Relaxed structures: CuAlO2

Biaxial strain was applied to CuAlO2 in the (0001) plane. Positive strain is tensile. The atoms and the rest of the lattice relaxed, so that the only stress is the imposed one.

CuAlO2 (R-3m), relaxed in LDA (CP2K):
{"group": "R-3m", "cell": {"a": 2.813, "c": 16.834}, "sites": [["Al", "3b", 0, 0, 0.5], ["Cu", "3a", 0, 0, 0], ["O", "6c", 0, 0, 0.1098]]}

CuAlO2 (R-3m), -1% biaxial strain in the (0001) plane, relaxed in PBEsol (VASP):
{"group": "R-3m", "cell": {"a": 2.822, "c": 16.981}, "sites": [["Al", "3b", 0, 0, 0.5], ["Cu", "3a", 0, 0, 0], ["O", "6c", 0, 0, 0.1093]]}

CuAlO2 (R-3m), -1% biaxial strain in the (0001) plane, relaxed in LDA (CP2K):
{"group": "R-3m", "cell": {"a": 2.785, "c": 16.885}, "sites": [["Al", "3b", 0, 0, 0.5], ["Cu", "3a", 0, 0, 0], ["O", "6c", 0, 0, 0.1096]]}

CuAlO2 (R-3m), -2% biaxial strain in the (0001) plane, relaxed in PBEsol (VASP):
{"group": "R-3m", "cell": {"a": 2.794, "c": 17.036}, "sites": [["Al", "3b", 0, 0, 0.5], ["Cu", "3a", 0, 0, 0], ["O", "6c", 0, 0, 0.1091]]}

CuAlO2 (R-3m), -2% biaxial strain in the (0001) plane, relaxed in LDA (CP2K):
{"group": "R-3m", "cell": {"a": 2.757, "c": 16.935}, "sites": [["Al", "3b", 0, 0, 0.5], ["Cu", "3a", 0, 0, 0], ["O", "6c", 0, 0, 0.1093]]}

CuAlO2 (R-3m), -3% biaxial strain in the (0001) plane, relaxed in PBEsol (VASP):
{"group": "R-3m", "cell": {"a": 2.765, "c": 17.089}, "sites": [["Al", "3b", 0, 0, 0.5], ["Cu", "3a", 0, 0, 0], ["O", "6c", 0, 0, 0.1088]]}

CuAlO2 (R-3m), -3% biaxial strain in the (0001) plane, relaxed in LDA (CP2K):
{"group": "R-3m", "cell": {"a": 2.728, "c": 16.985}, "sites": [["Al", "3b", 0, 0, 0.5], ["Cu", "3a", 0, 0, 0], ["O", "6c", 0, 0, 0.1091]]}

CuAlO2 (R-3m), -3% biaxial strain in the (0001) plane, other dimensions held, relaxed in PBEsol (VASP):
{"group": "R-3m", "cell": {"a": 2.765, "c": 16.926}, "sites": [["Al", "3b", 0, 0, 0.5], ["Cu", "3a", 0, 0, 0], ["O", "6c", 0, 0, 0.1088]]}

CuAlO2 (R-3m), -3% biaxial strain in the (0001) plane, other dimensions held, relaxed in LDA (CP2K):
{"group": "R-3m", "cell": {"a": 2.728, "c": 16.834}, "sites": [["Al", "3b", 0, 0, 0.5], ["Cu", "3a", 0, 0, 0], ["O", "6c", 0, 0, 0.1091]]}
